Relaxed structures: In2AlSb3

One point defect at a time was put into In2AlSb3: Al vacancy; In vacancy; Sb-on-In antisite. The perfect cell has 30 atoms. Its lattice was held, and the atoms relaxed.

A neutral Al vacancy in In2AlSb3 (I-4m2), 30-atom cell, relaxed in PBEsol (VASP):
{"group": "I-4", "cell": {"a": 10.129, "c": 19.151}, "sites": [["Al", "8g", 0.1066, 0.6982, 0.4977], ["In", "4e", 0, 0, 0.3348], ["In", "8g", 0.0886, 0.7044, 0.1587], ["In", "8g", 0.1017, 0.708, 0.8399], ["Sb", "2c", 0, 0.5, 0.25], ["Sb", "4f", 0, 0.5, 0.5761], ["Sb", "8g", 0.0902, 0.175, 0.0623], ["Sb", "8g", 0.0986, 0.2017, 0.4231], ["Sb", "8g", 0.1038, 0.2008, 0.7511]]}

A neutral In vacancy in In2AlSb3 (I-4m2), 30-atom cell, relaxed in PBEsol (VASP):
29
Lattice="4.53 9.06 0 9.06 -4.53 0 2.265 -6.795 -9.5755" pbc="T T T"
Sb 4.5 -6.826 -8.133
Sb 9.09 -6.764 -8.133
Sb 4.557 -2.313 -8.088
Sb 9.06 -2.265 -8.111
Sb 13.563 -2.217 -8.088
In 4.634 -4.584 -6.365
In 8.907 -4.53 -6.374
In 4.53 0 -6.443
In 9.213 0 -6.374
In 13.486 0.054 -6.365
Sb 11.282 -4.448 -4.796
Sb 6.838 -0.082 -4.796
Sb 6.795 4.53 -4.781
Sb 6.782 -5.034 -4.534
Sb 11.338 0.504 -4.534
In 6.766 -2.453 -3.195
In 11.354 -2.077 -3.195
In 2.104 -2.227 -3.098
In 6.956 2.227 -3.098
Sb 9.457 2.243 -1.668
Sb 13.193 2.287 -1.668
Sb 4.472 -2.301 -1.486
Sb 9.06 -2.265 -1.495
Sb 4.588 2.301 -1.486
Al 9.103 0.055 -0.061
Al 9.066 4.43 -0.059
Al 13.547 4.475 -0.061
Al 4.524 4.63 -0.059
Al 4.53 0 -0.019

A neutral Sb-on-In antisite in In2AlSb3 (I-4m2), 30-atom cell, relaxed in PBEsol (VASP):
30
Lattice="4.53 9.06 0 9.06 -4.53 0 2.265 -6.795 -9.5755" pbc="T T T"
Al 2.278 -6.78 -9.554
Al 11.312 -6.81 -9.554
Al 6.79 -2.298 -9.562
Al 11.33 -2.232 -9.562
Sb 4.541 -6.785 -8.11
Sb 9.049 -6.805 -8.11
Sb 9.06 -2.265 -8.132
Sb 13.599 -2.281 -8.116
Sb 4.521 -2.249 -8.116
In 4.513 -4.514 -6.461
In 9.102 -4.523 -6.473
In 9.018 -0.007 -6.473
In 13.607 -0.016 -6.461
In 4.53 0 -6.432
Sb 6.809 -4.429 -4.869
Sb 11.311 -0.101 -4.869
Sb 11.327 -4.539 -4.78
Sb 6.793 0.009 -4.78
Sb 6.795 4.53 -4.791
In 2.284 -2.273 -3.141
In 11.314 -2.286 -3.121
In 6.806 -2.244 -3.121
In 6.776 2.273 -3.141
Sb 11.325 2.265 -3.13
Sb 4.541 -2.258 -1.469
Sb 9.06 -2.265 -1.453
Sb 4.519 2.258 -1.469
Sb 8.953 2.271 -1.369
Sb 4.637 6.789 -1.369
Al 4.53 0 -0.007
